Crystal record: CoPt6Si (P4/mmm)

This crystal was modelled from FePd6Si (P4/mmm; itself made from Ni3Fe by substitution) by replacing Fe by Co, then replacing Pd by Pt.

The geometry is from LDA (VASP, 450 eV cutoff) under symmetry constraints. Values from the machine-learned potential SevenNet-0 follow a separate relaxation.

Computing times, on virtual CPUs of a shared server
Method | k-points | One run
LDA (VASP) | 6×6×6 | 3.3 min on 8 CPUs
SevenNet-0 | n/a | under 1 s on 1 CPU
One run is the wall time to compute the 16-atom cell from scratch, at fixed geometry with those k-points, plus any analysis of its bands, orbitals and charges, which differs between methods.

A machine-learned potential finds that this structure, once disturbed, distorts and gains at least 42 meV per atom. The density of states is a broadened average over interpolated bands, and can be 20% or more from the value at the Fermi level itself. Bulk CoPt6Si was computed with one antiparallel order, which can lower its symmetry. At its relaxed geometry under LDA, the parallel order ends within 15 meV per magnetic atom, so the true order is left open.

{"space_group": "P4/mmm (No. 123)", "abc_angstrom": [3.836, 3.836, 7.64], "angles": [90, 90, 90], "sites": [["Si", "1b", 0, 0, 0.5], ["Co", "1a", 0, 0, 0], ["Pt", "1c", 0.5, 0.5, 0], ["Pt", "4i", 0, 0.5, 0.2495], ["Pt", "1d", 0.5, 0.5, 0.5]]}

Property | Method and value
Formation energy (eV/atom) | LDA gives −0.175, SevenNet-0 gives −0.221
Volume per atom (Å³) | LDA gives 14.05, SevenNet-0 gives 14.94
Density of states within 0.4 eV of E_F (states/eV per atom) | LDA gives 1.08

It has no band gap in LDA, and the states at the Fermi level are mainly Pt d and Co d.

At 0 K, SevenNet-0 finds it unstable, with imaginary vibration at the zone centre (down to 79i cm⁻¹).